Relaxed structures: VReS3Te

In VReS3Te, every V atom was replaced by Ti, Nb or W. Each began in the structure of VReS3Te, and the atoms and the lattice relaxed within its symmetry.

WReS3Te (P3m1), unstable to distortion according to a learned potential, relaxed in PBE+D3(BJ) (VASP):
{"group": "P3m1", "cell": {"a": 3.294, "c": 12.227}, "sites": [["Re", "1b", "1/3", "2/3", 0.256], ["S", "1a", 0, 0, 0.1376], ["S", "1a", 0, 0, 0.3747], ["S", "1b", "1/3", "2/3", 0.6095], ["Te", "1b", "1/3", "2/3", 0.8903], ["W", "1a", 0, 0, 0.7318]]}

WReS3Te (P3m1), held on the lattice of VReS3Te, spin-polarized, relaxed in PBE+D3(BJ) (VASP):
{"group": "P3m1", "cell": {"a": 3.289, "c": 12.019}, "sites": [["Re", "1b", "1/3", "2/3", 0.2562], ["S", "1a", 0, 0, 0.1357], ["S", "1a", 0, 0, 0.3769], ["S", "1b", "1/3", "2/3", 0.6073], ["Te", "1b", "1/3", "2/3", 0.8925], ["W", "1a", 0, 0, 0.7315]]}
